Computed properties of Li2GaAlTe4 (I-4)

This crystal was built from Cu2GaAlTe4 (I-4; itself made from CuGaSe2 by substitution) by replacing Cu by Li.

How was it computed?
Structure relaxed by PBE in the program GPAW. Relaxed separately: the machine-learned potential PET-MAD-S 1.6.

Computing times, on virtual CPUs of a shared server
Method | k-points | One run
PBE (GPAW) | 6×6×6 | 2.6 min on 2 CPUs
PET-MAD-S 1.6 | n/a | under 1 s on 1 CPU
One run is the wall time to compute the 8-atom cell from scratch, at fixed geometry with those k-points, plus any analysis of its bands, orbitals and charges, which differs between methods.

Spin-orbit coupling is left out of the properties listed below, though the crystal holds Te.

What does the calculation predict?
Band gap (eV): PBE gives 1.72
Formation energy (eV/atom): PBE gives −0.677, PET-MAD-S 1.6 gives −0.819
Volume per atom (Å³): PBE gives 30.74, PET-MAD-S 1.6 gives 30.00
Bulk modulus (GPa): PET-MAD-S 1.6 gives 29
Harmonic-mean electron mass (m_e): PBE gives 0.542
Harmonic-mean hole mass (m_e): PBE gives 0.38

In PBE the gap is indirect; the valence edge is mainly Te p; the conduction edge is mainly Ga s and Te p.

What is known of its stability?
At 0 K, PET-MAD-S 1.6 finds no imaginary vibration in a supercell of 64 atoms.

Where are the atoms?
The crystal is tetragonal (I-4). Its primitive cell in POSCAR format:
Li2GaAlTe4
1.0
-3.2074 3.2074 5.9757
3.2074 -3.2074 5.9757
3.2074 3.2074 -5.9757
Al Li Ga Te
1 2 1 4
Direct
0.25 0.75 0.5
0.75 0.25 0.5
0 0 0
0.5 0.5 0
0.1404 0.1236 0.516
0.8764 0.3924 0.0169
0.3755 0.8596 0.9831
0.6076 0.6245 0.484

Li has 4 Te at 2.77 to 2.78 Å; Al has 4 Te at 2.65 Å; Ga has 4 Te at 2.66 Å.